Relaxed structures: ScHfPd6

In ScHfPd6, a fraction x of the Sc atoms was replaced by Ti. Every composition used one cell of 16 atoms with 2 of these sites, and the atoms and the lattice relaxed.

ScHfPd6 (P4/mmm), relaxed in mBEEF (VASP):
{"group": "P4/mmm", "cell": {"a": 3.957, "c": 7.925}, "sites": [["Hf", "1b", 0, 0, 0.5], ["Pd", "1c", 0.5, 0.5, 0], ["Pd", "1d", 0.5, 0.5, 0.5], ["Pd", "4i", 0, 0.5, 0.2542], ["Sc", "1a", 0, 0, 0]]}

ScTiHf2Pd12 (I4/mmm), relaxed in PBEsol (VASP):
{"group": "I4/mmm", "cell": {"a": 5.554, "c": 15.692}, "sites": [["Hf", "4e", 0, 0, 0.2503], ["Pd", "4c", 0, 0.5, 0], ["Pd", "4d", 0, 0.5, 0.25], ["Pd", "16m", 0.2474, 0.2474, 0.1241], ["Sc", "2b", 0, 0, 0.5], ["Ti", "2a", 0, 0, 0]]}

ScTiHf2Pd12 (I4/mmm), relaxed in mBEEF (VASP):
{"group": "I4/mmm", "cell": {"a": 5.567, "c": 15.72}, "sites": [["Hf", "4e", 0, 0, 0.2504], ["Pd", "4c", 0, 0.5, 0], ["Pd", "4d", 0, 0.5, 0.25], ["Pd", "16m", 0.247, 0.247, 0.1247], ["Sc", "2b", 0, 0, 0.5], ["Ti", "2a", 0, 0, 0]]}

TiHfPd6 (P4/mmm), relaxed in r2SCAN (VASP):
{"group": "P4/mmm", "cell": {"a": 3.94, "c": 7.876}, "sites": [["Hf", "1b", 0, 0, 0.5], ["Pd", "1c", 0.5, 0.5, 0], ["Pd", "1d", 0.5, 0.5, 0.5], ["Pd", "4i", 0, 0.5, 0.2451], ["Ti", "1a", 0, 0, 0]]}

TiHfPd6 (P4/mmm), relaxed in PBEsol (VASP):
{"group": "P4/mmm", "cell": {"a": 3.91, "c": 7.812}, "sites": [["Hf", "1b", 0, 0, 0.5], ["Pd", "1c", 0.5, 0.5, 0], ["Pd", "1d", 0.5, 0.5, 0.5], ["Pd", "4i", 0, 0.5, 0.2447], ["Ti", "1a", 0, 0, 0]]}

TiHfPd6 (P4/mmm), relaxed in mBEEF (VASP):
{"group": "P4/mmm", "cell": {"a": 3.913, "c": 7.824}, "sites": [["Hf", "1b", 0, 0, 0.5], ["Pd", "1c", 0.5, 0.5, 0], ["Pd", "1d", 0.5, 0.5, 0.5], ["Pd", "4i", 0, 0.5, 0.2455], ["Ti", "1a", 0, 0, 0]]}
